Relaxed structures: Sc2Al3Ge

In Sc2Al3Ge, every Al atom was replaced by Si or Zn. Each began in the structure of Sc2Al3Ge, and the atoms and the lattice relaxed within its symmetry.

Sc2Al3Ge (R-3m), relaxed in PBEsol (our DFT code):
{"group": "R-3m", "cell": {"a": 5.287, "c": 12.937}, "sites": [["Al", "9d", 0, 0.5, 0.5], ["Ge", "3a", 0, 0, 0], ["Sc", "6c", 0, 0, 0.3777]]}

Sc2Al3Ge (R-3m), relaxed in AM05 (VASP):
{"group": "R-3m", "cell": {"a": 5.29, "c": 12.927}, "sites": [["Al", "9d", 0, 0.5, 0.5], ["Ge", "3a", 0, 0, 0], ["Sc", "6c", 0, 0, 0.3775]]}

Sc2Al3Ge (R-3m), relaxed in r2SCAN+SOC (our DFT code):
{"group": "R-3m", "cell": {"a": 5.31, "c": 12.981}, "sites": [["Al", "9d", 0, 0.5, 0.5], ["Ge", "3a", 0, 0, 0], ["Sc", "6c", 0, 0, 0.3778]]}

Sc2Al3Ge (R-3m), relaxed in OFR2 (VASP):
{"group": "R-3m", "cell": {"a": 5.29, "c": 12.916}, "sites": [["Al", "9d", 0, 0.5, 0.5], ["Ge", "3a", 0, 0, 0], ["Sc", "6c", 0, 0, 0.3775]]}

Sc2Al3Ge (R-3m), relaxed in HISS (our DFT code):
{"group": "R-3m", "cell": {"a": 5.299, "c": 12.978}, "sites": [["Al", "9d", 0, 0.5, 0.5], ["Ge", "3a", 0, 0, 0], ["Sc", "6c", 0, 0, 0.3773]]}

Sc2Al3Ge (R-3m), relaxed in HSE06 (our DFT code):
{"group": "R-3m", "cell": {"a": 5.31, "c": 13.031}, "sites": [["Al", "9d", 0, 0.5, 0.5], ["Ge", "3a", 0, 0, 0], ["Sc", "6c", 0, 0, 0.3773]]}

Sc2Al3Ge (R-3m), relaxed in LDA (CP2K):
{"group": "R-3m", "cell": {"a": 5.213, "c": 12.761}, "sites": [["Al", "9d", 0, 0.5, 0.5], ["Ge", "3a", 0, 0, 0], ["Sc", "6c", 0, 0, 0.3776]]}

Sc2Si3Ge (R-3m), unstable to distortion according to a learned potential, relaxed in PBEsol (our DFT code):
{"group": "R-3m", "cell": {"a": 4.941, "c": 13.792}, "sites": [["Ge", "3a", 0, 0, 0], ["Sc", "6c", 0, 0, 0.3866], ["Si", "9d", 0, 0.5, 0.5]]}

Sc2Si3Ge (R-3m), unstable to distortion according to a learned potential, relaxed in AM05 (VASP):
{"group": "R-3m", "cell": {"a": 4.945, "c": 13.664}, "sites": [["Ge", "3a", 0, 0, 0], ["Sc", "6c", 0, 0, 0.3859], ["Si", "9d", 0, 0.5, 0.5]]}

Sc2Si3Ge (R-3m), unstable to distortion according to a learned potential, relaxed in r2SCAN+SOC (our DFT code):
{"group": "R-3m", "cell": {"a": 4.932, "c": 14.124}, "sites": [["Ge", "3a", 0, 0, 0], ["Sc", "6c", 0, 0, 0.3887], ["Si", "9d", 0, 0.5, 0.5]]}

Sc2Si3Ge (R-3m), unstable to distortion according to a learned potential, relaxed in OFR2 (VASP):
{"group": "R-3m", "cell": {"a": 4.927, "c": 14.074}, "sites": [["Ge", "3a", 0, 0, 0], ["Sc", "6c", 0, 0, 0.3882], ["Si", "9d", 0, 0.5, 0.5]]}

Sc2Si3Ge (R-3m), unstable to distortion according to a learned potential, relaxed in HISS (our DFT code):
{"group": "R-3m", "cell": {"a": 4.891, "c": 14.419}, "sites": [["Ge", "3a", 0, 0, 0], ["Sc", "6c", 0, 0, 0.3923], ["Si", "9d", 0, 0.5, 0.5]]}

Sc2Si3Ge (R-3m), unstable to distortion according to a learned potential, relaxed in HSE06 (our DFT code):
{"group": "R-3m", "cell": {"a": 4.916, "c": 14.45}, "sites": [["Ge", "3a", 0, 0, 0], ["Sc", "6c", 0, 0, 0.3921], ["Si", "9d", 0, 0.5, 0.5]]}

Sc2Si3Ge (R-3m), unstable to distortion according to a learned potential, relaxed in LDA (CP2K):
{"group": "R-3m", "cell": {"a": 4.884, "c": 13.749}, "sites": [["Ge", "3a", 0, 0, 0], ["Sc", "6c", 0, 0, 0.3872], ["Si", "9d", 0, 0.5, 0.5]]}

Sc2Zn3Ge (R-3m), relaxed in PBEsol (our DFT code):
{"group": "R-3m", "cell": {"a": 5.061, "c": 13.251}, "sites": [["Ge", "3a", 0, 0, 0], ["Sc", "6c", 0, 0, 0.3757], ["Zn", "9d", 0, 0.5, 0.5]]}

Sc2Zn3Ge (R-3m), relaxed in AM05 (VASP):
{"group": "R-3m", "cell": {"a": 5.074, "c": 13.229}, "sites": [["Ge", "3a", 0, 0, 0], ["Sc", "6c", 0, 0, 0.3754], ["Zn", "9d", 0, 0.5, 0.5]]}

Sc2Zn3Ge (R-3m), relaxed in r2SCAN+SOC (our DFT code):
{"group": "R-3m", "cell": {"a": 5.089, "c": 13.395}, "sites": [["Ge", "3a", 0, 0, 0], ["Sc", "6c", 0, 0, 0.3769], ["Zn", "9d", 0, 0.5, 0.5]]}

Sc2Zn3Ge (R-3m), relaxed in OFR2 (VASP):
{"group": "R-3m", "cell": {"a": 5.063, "c": 13.3}, "sites": [["Ge", "3a", 0, 0, 0], ["Sc", "6c", 0, 0, 0.3769], ["Zn", "9d", 0, 0.5, 0.5]]}

Sc2Zn3Ge (R-3m), relaxed in HISS (our DFT code):
{"group": "R-3m", "cell": {"a": 5.093, "c": 13.621}, "sites": [["Ge", "3a", 0, 0, 0], ["Sc", "6c", 0, 0, 0.3799], ["Zn", "9d", 0, 0.5, 0.5]]}

Sc2Zn3Ge (R-3m), relaxed in HSE06 (our DFT code):
{"group": "R-3m", "cell": {"a": 5.114, "c": 13.636}, "sites": [["Ge", "3a", 0, 0, 0], ["Sc", "6c", 0, 0, 0.3792], ["Zn", "9d", 0, 0.5, 0.5]]}

Sc2Zn3Ge (R-3m), relaxed in LDA (CP2K):
{"group": "R-3m", "cell": {"a": 5.004, "c": 13.077}, "sites": [["Ge", "3a", 0, 0, 0], ["Sc", "6c", 0, 0, 0.3751], ["Zn", "9d", 0, 0.5, 0.5]]}

Sc2Si3Ge (R-3m), held on the lattice of Sc2Al3Ge, relaxed in r2SCAN (our DFT code):
{"group": "R-3m", "cell": {"a": 5.31, "c": 12.982}, "sites": [["Ge", "3a", 0, 0, 0], ["Sc", "6c", 0, 0, 0.3776], ["Si", "9d", 0, 0.5, 0.5]]}

Sc2Si3Ge (R-3m), held on the lattice of Sc2Al3Ge, relaxed in PBEsol (our DFT code):
{"group": "R-3m", "cell": {"a": 5.287, "c": 12.937}, "sites": [["Ge", "3a", 0, 0, 0], ["Sc", "6c", 0, 0, 0.3778], ["Si", "9d", 0, 0.5, 0.5]]}

Sc2Si3Ge (R-3m), held on the lattice of Sc2Al3Ge, relaxed in AM05 (VASP):
{"group": "R-3m", "cell": {"a": 5.291, "c": 12.924}, "sites": [["Ge", "3a", 0, 0, 0], ["Sc", "6c", 0, 0, 0.3775], ["Si", "9d", 0, 0.5, 0.5]]}

Sc2Si3Ge (R-3m), held on the lattice of Sc2Al3Ge, relaxed in r2SCAN+SOC (our DFT code):
{"group": "R-3m", "cell": {"a": 5.31, "c": 12.981}, "sites": [["Ge", "3a", 0, 0, 0], ["Sc", "6c", 0, 0, 0.3776], ["Si", "9d", 0, 0.5, 0.5]]}

Sc2Si3Ge (R-3m), held on the lattice of Sc2Al3Ge, relaxed in OFR2 (VASP):
{"group": "R-3m", "cell": {"a": 5.29, "c": 12.913}, "sites": [["Ge", "3a", 0, 0, 0], ["Sc", "6c", 0, 0, 0.377], ["Si", "9d", 0, 0.5, 0.5]]}

Sc2Si3Ge (R-3m), held on the lattice of Sc2Al3Ge, relaxed in HISS (our DFT code):
{"group": "R-3m", "cell": {"a": 5.299, "c": 12.978}, "sites": [["Ge", "3a", 0, 0, 0], ["Sc", "6c", 0, 0, 0.3796], ["Si", "9d", 0, 0.5, 0.5]]}

Sc2Si3Ge (R-3m), held on the lattice of Sc2Al3Ge, relaxed in HSE06 (our DFT code):
{"group": "R-3m", "cell": {"a": 5.31, "c": 13.031}, "sites": [["Ge", "3a", 0, 0, 0], ["Sc", "6c", 0, 0, 0.3799], ["Si", "9d", 0, 0.5, 0.5]]}

Sc2Si3Ge (R-3m), held on the lattice of Sc2Al3Ge, relaxed in LDA (CP2K):
{"group": "R-3m", "cell": {"a": 5.212, "c": 12.761}, "sites": [["Ge", "3a", 0, 0, 0], ["Sc", "6c", 0, 0, 0.3779], ["Si", "9d", 0, 0.5, 0.5]]}
